Relaxed structures: LuSi2NbO8

In LuSi2NbO8, every Lu atom was replaced by Al, Sc, Y or La. Each began in the structure of LuSi2NbO8, and the atoms and the lattice relaxed within its symmetry.

LuSi2NbO8 (I-4m2), relaxed in PBE (VASP):
{"group": "I-4m2", "cell": {"a": 6.691, "c": 5.978}, "sites": [["Lu", "2a", 0, 0, 0], ["Nb", "2c", 0, 0.5, 0.25], ["O", "8i", 0, 0.1935, 0.3287], ["O", "8i", 0, 0.3247, 0.9406], ["Si", "2b", 0, 0, 0.5], ["Si", "2d", 0, 0.5, 0.75]]}

ScSi2NbO8 (I-4m2), held on the lattice of LuSi2NbO8, relaxed in PBE (VASP):
{"group": "I-4m2", "cell": {"a": 6.691, "c": 5.978}, "sites": [["Nb", "2c", 0, 0.5, 0.25], ["O", "8i", 0, 0.1904, 0.323], ["O", "8i", 0, 0.3217, 0.9407], ["Sc", "2a", 0, 0, 0], ["Si", "2b", 0, 0, 0.5], ["Si", "2d", 0, 0.5, 0.75]]}
